Relaxed structures from a DFT study of Er on Si's site in Si (Fd-3m); Er relaxed off the site

They can include metastable forms, forms that only their symmetry keeps from distorting, and reference structures, such as a clean host or a free molecule. Many lattices were held, and may come from another functional.

A supercell with the defect (1 Er and 63 Si atoms, charge -1), relaxed in r2SCAN:
64
Lattice="0 0 10.8796 0 -10.8796 0 10.8796 0 0" pbc="T T T"
Si 3.405 -7.458 0.645
Si 3.426 -2.065 0.621
Si 8.819 -2.045 0.645
Si 6.128 -10.199 0.687
Si 8.856 -7.495 0.7
Si 0.68 -4.767 0.687
Si 6.145 -4.784 0.695
Er 1.161 -10.679 1.17
Si 4.763 -8.809 2.016
Si 2.039 -6.134 2.046
Si 7.498 -6.137 2.047
Si 4.767 -3.406 2.026
Si 10.17 -3.402 2.016
Si 7.495 -0.678 2.046
Si 10.195 -8.834 2.066
Si 2.814 -1.454 2.822
Si 8.818 -10.156 3.413
Si 3.427 -10.132 3.435
Si 0.638 -7.457 3.413
Si 6.119 -7.477 3.412
Si 8.837 -4.758 3.413
Si 3.384 -4.749 3.392
Si 0.613 -2.066 3.435
Si 6.11 -2.024 3.392
Si 2.009 -8.809 4.771
Si 7.461 -8.841 4.788
Si 4.747 -6.109 4.754
Si 10.202 -6.1 4.789
Si 2.019 -3.407 4.775
Si 7.47 -3.386 4.754
Si 4.768 -0.658 4.775
Si 10.17 -0.647 4.771
Si 0.68 -10.199 6.135
Si 3.405 -7.476 6.126
Si 8.838 -7.478 6.126
Si 6.114 -4.753 6.121
Si 3.384 -2.024 6.117
Si 8.837 -2.044 6.126
Si 6.145 -10.206 6.153
Si 0.688 -4.784 6.153
Si 4.781 -8.841 7.468
Si 10.198 -8.837 7.496
Si 2.039 -6.137 7.506
Si 7.478 -6.117 7.485
Si 4.747 -3.386 7.477
Si 10.202 -3.42 7.468
Si 2.039 -0.678 7.503
Si 7.498 -0.678 7.506
Si 3.405 -10.156 8.826
Si 6.119 -7.477 8.846
Si 3.405 -4.758 8.845
Si 8.838 -4.758 8.846
Si 0.638 -2.045 8.826
Si 6.119 -2.044 8.845
Si 8.857 -10.211 8.864
Si 0.692 -7.495 8.864
Si 2.058 -8.836 10.203
Si 7.489 -8.837 10.206
Si 4.781 -6.1 10.209
Si 10.198 -6.128 10.205
Si 2.009 -3.402 10.177
Si 7.461 -3.42 10.209
Si 10.197 -0.698 10.204
Si 4.763 -0.647 10.177

A supercell with the defect (1 Er and 215 Si atoms, charge -1), relaxed in r2SCAN:
216
Lattice="0 0 16.3194 0 -16.3194 0 16.3194 0 0" pbc="T T T"
Si 3.416 -12.883 0.64
Si 3.43 -2.07 0.62
Si 14.243 -2.056 0.64
Si 6.124 -15.637 0.681
Si 11.564 -15.64 0.68
Si 8.841 -12.919 0.68
Si 14.297 -12.937 0.696
Si 0.681 -10.204 0.68
Si 6.136 -10.183 0.68
Si 11.565 -10.205 0.684
Si 3.4 -7.479 0.677
Si 8.85 -7.49 0.681
Si 14.279 -7.481 0.68
Si 0.678 -4.764 0.681
Si 6.145 -4.785 0.683
Si 11.542 -4.776 0.68
Si 8.839 -2.04 0.677
Er 1.172 -16.132 1.097
Si 10.202 -14.279 2.04
Si 4.763 -14.245 2.007
Si 2.037 -11.569 2.04
Si 7.483 -11.556 2.041
Si 12.928 -11.568 2.033
Si 4.76 -8.837 2.04
Si 10.206 -8.846 2.039
Si 15.639 -8.842 2.04
Si 2.04 -6.124 2.043
Si 7.496 -6.136 2.041
Si 12.916 -6.123 2.041
Si 4.77 -3.41 2.022
Si 10.197 -3.4 2.04
Si 15.605 -3.403 2.007
Si 7.484 -0.68 2.043
Si 12.929 -0.677 2.04
Si 15.645 -14.285 2.058
Si 2.798 -1.438 2.812
Si 3.426 -15.567 3.425
Si 8.84 -15.635 3.4
Si 14.258 -15.6 3.407
Si 0.64 -12.898 3.407
Si 6.121 -12.916 3.402
Si 11.559 -12.916 3.4
Si 3.394 -10.2 3.394
Si 8.841 -10.197 3.401
Si 14.276 -10.199 3.4
Si 0.676 -7.48 3.4
Si 6.118 -7.476 3.4
Si 11.557 -7.481 3.401
Si 3.389 -4.75 3.392
Si 8.836 -4.758 3.4
Si 14.276 -4.761 3.402
Si 0.607 -2.066 3.425
Si 6.11 -2.029 3.392
Si 11.56 -2.034 3.394
Si 7.482 -14.276 4.766
Si 12.895 -14.28 4.778
Si 2.009 -14.248 4.765
Si 4.756 -11.556 4.758
Si 10.201 -11.556 4.761
Si 15.64 -11.535 4.778
Si 2.039 -8.837 4.761
Si 7.477 -8.837 4.759
Si 12.916 -8.841 4.761
Si 4.751 -6.112 4.753
Si 10.197 -6.117 4.759
Si 15.636 -6.123 4.765
Si 2.013 -3.409 4.767
Si 7.472 -3.391 4.753
Si 12.916 -3.396 4.758
Si 4.769 -0.653 4.767
Si 10.197 -0.679 4.761
Si 15.608 -0.649 4.765
Si 0.68 -15.64 6.123
Si 6.149 -15.638 6.144
Si 11.547 -15.639 6.132
Si 3.402 -12.918 6.122
Si 8.843 -12.916 6.119
Si 14.276 -12.916 6.117
Si 0.68 -10.187 6.132
Si 6.119 -10.199 6.119
Si 11.56 -10.2 6.12
Si 3.399 -7.476 6.118
Si 8.837 -7.477 6.119
Si 14.276 -7.483 6.119
Si 0.678 -4.789 6.144
Si 6.112 -4.752 6.114
Si 11.559 -4.759 6.119
Si 3.391 -2.031 6.103
Si 8.836 -2.039 6.117
Si 14.278 -2.042 6.122
Si 4.766 -14.278 7.482
Si 10.194 -14.279 7.487
Si 15.636 -14.276 7.479
Si 2.04 -11.555 7.483
Si 7.479 -11.559 7.479
Si 12.919 -11.559 7.482
Si 4.759 -8.835 7.476
Si 10.198 -8.838 7.479
Si 15.639 -8.834 7.486
Si 2.04 -6.135 7.497
Si 7.474 -6.114 7.475
Si 12.919 -6.119 7.479
Si 4.749 -3.389 7.472
Si 10.195 -3.399 7.476
Si 15.638 -3.406 7.481
Si 2.042 -0.682 7.483
Si 7.495 -0.68 7.497
Si 12.915 -0.68 7.483
Si 3.401 -15.637 8.838
Si 8.849 -15.64 8.848
Si 14.279 -15.639 8.84
Si 0.68 -12.919 8.84
Si 6.12 -12.917 8.841
Si 11.56 -12.92 8.841
Si 3.403 -10.195 8.839
Si 8.839 -10.199 8.839
Si 14.28 -10.2 8.841
Si 0.681 -7.489 8.848
Si 6.119 -7.476 8.837
Si 11.559 -7.479 8.839
Si 3.398 -4.755 8.836
Si 8.836 -4.759 8.837
Si 14.277 -4.76 8.841
Si 0.677 -2.041 8.838
Si 6.115 -2.038 8.836
Si 11.555 -2.043 8.839
Si 2.039 -14.279 10.201
Si 7.488 -14.278 10.193
Si 12.919 -14.279 10.203
Si 4.761 -11.554 10.199
Si 10.2 -11.558 10.2
Si 15.639 -11.559 10.202
Si 2.04 -8.842 10.204
Si 7.478 -8.837 10.198
Si 12.918 -8.84 10.2
Si 4.758 -6.114 10.196
Si 10.197 -6.118 10.198
Si 15.638 -6.128 10.193
Si 2.038 -3.398 10.199
Si 7.474 -3.398 10.196
Si 12.914 -3.401 10.199
Si 4.758 -0.678 10.199
Si 10.202 -0.68 10.204
Si 15.638 -0.679 10.201
Si 6.134 -15.638 11.544
Si 0.679 -4.774 11.544
Si 0.68 -15.639 11.562
Si 11.56 -15.643 11.56
Si 3.401 -12.914 11.556
Si 8.843 -12.919 11.56
Si 14.284 -12.923 11.564
Si 0.683 -10.2 11.56
Si 6.121 -10.198 11.559
Si 11.561 -10.201 11.561
Si 3.402 -7.477 11.557
Si 8.839 -7.479 11.559
Si 14.279 -7.483 11.559
Si 6.117 -4.757 11.56
Si 11.558 -4.761 11.559
Si 3.391 -2.031 11.563
Si 8.837 -2.042 11.556
Si 14.274 -2.041 11.556
Si 4.781 -14.277 12.891
Si 10.203 -14.279 12.921
Si 15.642 -14.282 12.929
Si 2.035 -11.558 12.919
Si 7.483 -11.558 12.919
Si 12.921 -11.561 12.922
Si 4.76 -8.836 12.915
Si 10.2 -8.84 12.918
Si 15.639 -8.843 12.921
Si 2.039 -6.12 12.919
Si 7.477 -6.117 12.919
Si 12.918 -6.123 12.919
Si 4.754 -3.394 12.918
Si 10.196 -3.4 12.915
Si 15.637 -3.421 12.891
Si 2.034 -0.674 12.933
Si 7.48 -0.679 12.919
Si 12.918 -0.675 12.919
Si 3.409 -15.593 14.252
Si 8.84 -15.639 14.279
Si 14.28 -15.648 14.281
Si 0.689 -12.92 14.281
Si 6.119 -12.914 14.275
Si 11.566 -12.924 14.285
Si 3.402 -10.194 14.273
Si 8.843 -10.199 14.279
Si 14.284 -10.206 14.285
Si 0.68 -7.48 14.279
Si 6.118 -7.479 14.277
Si 11.559 -7.483 14.279
Si 3.4 -4.757 14.28
Si 8.839 -4.758 14.277
Si 14.274 -4.759 14.275
Si 0.634 -2.049 14.252
Si 6.117 -2.04 14.28
Si 11.554 -2.042 14.273
Si 7.479 -14.275 15.636
Si 12.931 -14.281 15.645
Si 2.071 -14.242 15.618
Si 10.203 -11.559 15.64
Si 15.641 -11.571 15.644
Si 4.783 -11.525 15.637
Si 2.039 -8.84 15.639
Si 7.488 -8.831 15.638
Si 12.919 -8.843 15.64
Si 4.763 -6.119 15.64
Si 10.191 -6.128 15.638
Si 15.635 -6.119 15.636
Si 2.004 -3.398 15.613
Si 7.479 -3.403 15.64
Si 12.885 -3.423 15.636
Si 10.2 -0.679 15.639
Si 15.601 -0.712 15.617
Si 4.758 -0.644 15.613

A supercell with the defect (1 Er and 63 Si atoms, charge -1), relaxed in HSE06 with r2SCAN's correction to the forces for the k-mesh:
64
Lattice="0 0 10.8634 0 -10.8634 0 10.8634 0 0" pbc="T T T"
Si 3.397 -7.446 0.631
Si 3.423 -2.065 0.609
Si 8.804 -2.039 0.631
Si 6.117 -10.182 0.675
Si 8.843 -7.485 0.686
Si 0.677 -4.759 0.675
Si 6.139 -4.781 0.681
Er 1.171 -10.677 1.169
Si 4.751 -8.792 2.002
Si 10.183 -8.825 2.046
Si 2.032 -6.123 2.034
Si 7.487 -6.129 2.036
Si 4.762 -3.405 2.01
Si 10.15 -3.393 2.002
Si 7.481 -0.674 2.034
Si 2.822 -1.464 2.824
Si 3.423 -10.117 3.421
Si 8.804 -10.138 3.395
Si 6.106 -7.464 3.396
Si 0.633 -7.446 3.395
Si 3.375 -4.737 3.373
Si 8.822 -4.749 3.396
Si 0.611 -2.065 3.421
Si 6.094 -2.017 3.373
Si 4.734 -6.094 4.736
Si 7.452 -3.376 4.736
Si 2 -8.792 4.753
Si 7.446 -8.824 4.771
Si 10.182 -6.088 4.771
Si 2.007 -3.405 4.765
Si 4.762 -0.65 4.765
Si 10.15 -0.643 4.753
Si 0.677 -10.182 6.115
Si 6.139 -10.189 6.137
Si 3.398 -7.464 6.104
Si 8.823 -7.465 6.105
Si 0.683 -4.781 6.137
Si 6.101 -4.744 6.099
Si 3.375 -2.017 6.092
Si 8.822 -2.04 6.104
Si 4.769 -8.824 7.448
Si 10.182 -3.411 7.448
Si 10.178 -8.82 7.475
Si 2.034 -6.129 7.489
Si 7.461 -6.103 7.463
Si 4.734 -3.376 7.454
Si 2.032 -0.674 7.483
Si 7.487 -0.676 7.489
Si 8.843 -10.194 8.841
Si 3.397 -10.138 8.802
Si 0.688 -7.485 8.841
Si 6.107 -7.465 8.82
Si 3.398 -4.749 8.82
Si 8.823 -4.749 8.82
Si 0.633 -2.039 8.802
Si 6.106 -2.04 8.82
Si 2.044 -8.825 10.185
Si 7.473 -8.82 10.18
Si 4.769 -6.088 10.184
Si 10.178 -6.115 10.18
Si 2 -3.393 10.152
Si 7.446 -3.411 10.184
Si 10.183 -0.686 10.185
Si 4.751 -0.643 10.152

A supercell with the defect (1 Er and 63 Si atoms, charge -1), relaxed in PBEsol with r2SCAN's correction to the forces for the k-mesh:
64
Lattice="0 0 10.8716 0 -10.8716 0 10.8716 0 0" pbc="T T T"
Si 3.331 -7.51 0.61
Si 3.36 -2.033 0.598
Si 8.837 -2.031 0.627
Si 6.126 -10.201 0.674
Si 8.821 -7.482 0.666
Si 0.667 -4.767 0.671
Si 6.118 -4.782 0.684
Er 1.468 -10.448 1.356
Si 10.157 -8.885 1.966
Si 4.746 -8.811 1.993
Si 2.01 -6.151 2.026
Si 7.484 -6.123 2.039
Si 4.725 -3.39 2.002
Si 10.147 -3.407 2.007
Si 7.489 -0.692 2.034
Si 2.88 -1.52 2.879
Si 8.803 -10.153 3.388
Si 0.598 -7.496 3.355
Si 6.095 -7.462 3.382
Si 8.837 -4.766 3.405
Si 3.352 -4.748 3.363
Si 0.598 -2.021 3.368
Si 6.099 -2.037 3.37
Si 3.509 -10.148 3.482
Si 1.991 -8.824 4.732
Si 4.722 -6.098 4.726
Si 1.98 -3.388 4.73
Si 7.456 -3.395 4.738
Si 7.432 -8.838 4.757
Si 10.184 -6.125 4.777
Si 4.818 -0.692 4.831
Si 10.148 -0.646 4.756
Si 0.675 -10.202 6.119
Si 3.386 -7.477 6.082
Si 8.803 -7.49 6.105
Si 0.663 -4.764 6.12
Si 6.095 -4.755 6.1
Si 3.362 -2.044 6.101
Si 8.815 -2.041 6.109
Si 6.187 -10.203 6.185
Si 4.764 -8.829 7.437
Si 10.173 -8.837 7.475
Si 2.048 -6.099 7.456
Si 7.46 -6.109 7.465
Si 4.74 -3.384 7.466
Si 10.182 -3.39 7.464
Si 2.028 -0.688 7.493
Si 7.556 -0.666 7.558
Si 3.387 -10.142 8.797
Si 6.111 -7.484 8.817
Si 0.656 -7.427 8.777
Si 3.412 -4.766 8.838
Si 8.812 -4.737 8.82
Si 0.617 -2.014 8.847
Si 6.106 -2.026 8.827
Si 8.959 -10.232 8.948
Si 1.938 -8.841 10.095
Si 1.994 -3.407 10.148
Si 7.482 -8.847 10.171
Si 4.759 -6.14 10.202
Si 10.166 -6.107 10.178
Si 7.439 -3.4 10.191
Si 4.736 -0.636 10.162
Si 10.375 -0.619 10.397
